Orthorhombic Mo2TaSi3 from first principles

This crystal was modelled from Mo2GeSi3 (Amm2; itself made from MoSi2 by substitution) by replacing Ge by Ta.

Method
Our DFT code relaxed the cell in r2SCAN, with our DFT code's soft PAW datasets, plane waves to 500 eV, Gaussian smearing of 0.1 eV. That geometry also served for RPA@r2SCAN (VASP). A copy was also relaxed with the hybrid HSE06 (our DFT code) and PBEsol (our DFT code).

Computing times, on virtual CPUs of a shared AMD EPYC server
Method | k-points | One run
r2SCAN (our DFT code) | 8×9×9 | 70 s on 1 CPU
r2SCAN (VASP) | 8×9×9 | not given
PBEsol (our DFT code) | 8×9×9 | 44 s on 1 CPU
r2SCAN+SOC (our DFT code) | 8×9×9 | 2 min on 1 CPU
MS1 (VASP) | 8×9×9 | not given
HSE06 (our DFT code) | 7×7×7 | 1.7 min on 2 CPUs
RPA@r2SCAN (VASP) | n/a | not given
One run is the wall time to compute the 6-atom cell from scratch, at fixed geometry with those k-points, plus any analysis of its bands, orbitals and charges, which differs between methods. The RPA's time for a cell covers about twenty starts of its program, on the primitive cell and several k-meshes, which count as one run.

r2SCAN: This metal's phonons change too much with the k-mesh or smearing to give. The RPA's numerical error is about 5 meV per atom in a crystal with a clear gap and 15 in one without, or at times three times that, so it doesn't resolve smaller differences. HSE06 tends to make a metal's bands too wide and its moments too large, so a GGA is often nearer to measurement. The density of states is a broadened average over interpolated bands, and can be 20% or more from the value at the Fermi level itself.

Properties
Method | Formation energy (eV/atom) | Volume per atom (Å³) | Density of states at E_F (states/eV per atom)
r2SCAN | −0.147 | 14.66 | 0.46
HSE06 | −0.201 | 14.54 | 0.37
PBEsol | −0.244 | 14.50 | 0.50
RPA@r2SCAN | −0.116 | n/a | n/a

It has no band gap in r2SCAN, and the states at the Fermi level are mainly Mo d and Ta d. It has none in HSE06 either.

Stability
At 0 K, PBEsol finds it unstable, with imaginary vibration at the zone centre (down to 59i cm⁻¹).

Structure
The crystal is orthorhombic (Amm2). Its primitive cell in extended XYZ format, in Å:
6
Lattice="4.581 0 0 0 2.3142 4.1473 0 -2.3142 4.1473" pbc="T T T"
Si 0 0 2.777
Si 0 0 5.481
Si 2.29 0 1.325
Ta 2.29 0 6.927
Mo 0 0 0.041
Mo 2.29 0 4.186